SrCd2PtPb (I4mm)

This crystal was built from SrMg2PtSn (I4mm) by replacing Sn by Pb, then replacing Mg by Cd.

We optimised the atoms and lattice with plane-wave r2SCAN, keeping the symmetry. For comparison we relaxed it with the hybrid HSE06, PBEsol and the machine-learned potential MACE-MPA-0.

Computing times, on virtual CPUs of a shared AMD EPYC server
Method | k-points | One run
r2SCAN | 9×9×9 | 79 s on 1 CPU
PBEsol | 9×9×9 | 80 s on 1 CPU
r2SCAN+SOC | 9×9×9 | 90 s on 2 CPUs
HSE06 | 7×7×7 | 53 s on 6 CPUs
MACE-MPA-0 | n/a | under 1 s on 1 CPU
One run is the wall time to compute the 5-atom cell from scratch, at fixed geometry with those k-points, plus any analysis of its bands, orbitals and charges, which differs between methods.

HSE06 tends to make a metal's bands too wide and its moments too large, so a GGA is often nearer to measurement. The density of states is a broadened average over interpolated bands, and can be 20% or more from the value at the Fermi level itself.

The crystal is tetragonal (I4mm). Its primitive cell in extended XYZ format, in Å:
5
Lattice="-2.2454 2.2454 6.4009 2.2454 2.2454 6.4009 0 4.4909 0" pbc="T T T"
Cd 0 2.245 2.991
Cd 0 6.736 9.392
Sr 0 4.491 0.193
Pb 0 4.491 5.029
Pt 0 4.491 7.747

At 0 K, r2SCAN finds no imaginary vibration at the zone centre.

Property | r2SCAN | HSE06 | PBEsol | MACE-MPA-0
Formation energy (eV/atom) | −0.479 | −0.462 | −0.384 | −0.421
Volume per atom (Å³) | 25.82 | 26.14 | 25.04 | 26.69
Bulk modulus (GPa) | n/a | 49 | n/a | 41
Density of states at E_F (states/eV per atom) | 0.53 | 0.49 | 0.53 | n/a
Highest phonon at Γ (cm⁻¹) | 136 | 140 | 136 | 112

It has no band gap in r2SCAN. It has none in HSE06 either.